Computed properties of MnPtAs (F-43m)

MnPtAs was modelled from MnPtSb (F-43m) by replacing Sb by As.

How was it computed?
Structure relaxed by PBE in the program VASP. Relaxed separately: the machine-learned potential PET-OMat-S.

Computing times, on virtual CPUs of a shared server
Method | k-points | One run
PBE (VASP) | 10×10×10 | 61 s on 1 CPU
r2SCAN (VASP) | 10×10×10 | 3.1 min on 1 CPU
PET-OMat-S | n/a | under 1 s on 1 CPU
One run is the wall time to compute the 3-atom cell from scratch, at fixed geometry with those k-points, plus any analysis of its bands, orbitals and charges, which differs between methods.

The formation energy's elemental references include antiferromagnetic fcc Mn. The plasma energy is the unscreened one, from the bands' slopes on the Fermi surface, which was sampled on a fine grid of its own, and not on the k-mesh. It is not the plasmon's energy, which is shifted by transitions between bands. Among metals that have been measured, Drude fits to optical data mostly come within 10% of such values for simple and noble metals. They are up to about 40% lower for transition metals and their compounds, and lower still for strongly correlated ones. Spin-orbit coupling can matter with Pt: in tests on metals with 5d elements, it lowered the plasma energy by 5% typically and 17% at most. Bulk MnPtAs was computed with parallel spins. At its relaxed geometry under PBE, the lower of two antiparallel starts ends about 135 meV per magnetic atom higher, and no other order was tried.

Where are the atoms?
The crystal is cubic (F-43m). Its primitive cell in JSON:
{"lattice_angstrom": [[0.0, 3.0046, 3.0046], [3.0046, 0.0, 3.0046], [3.0046, 3.0046, 0.0]], "species": ["Mn", "As", "Pt"], "fractional": [[0.5, 0.5, 0.5], [0.0, 0.0, 0.0], [0.25, 0.25, 0.25]]}

What is known of its stability?
At 0 K, PBE finds no imaginary vibration at the zone centre.

What does the calculation predict?
Method | Formation energy (eV/atom) | Spin moment per atom (μB) | Volume per atom (Å³) | Drude plasma energy (mean over directions), in eV
PBE | −0.288 | 1.34 | 18.08 | 4.06
PET-OMat-S | −0.290 | n/a | 18.09 | n/a

It has no band gap in PBE, and the states at the Fermi level are mainly Mn d and Pt d.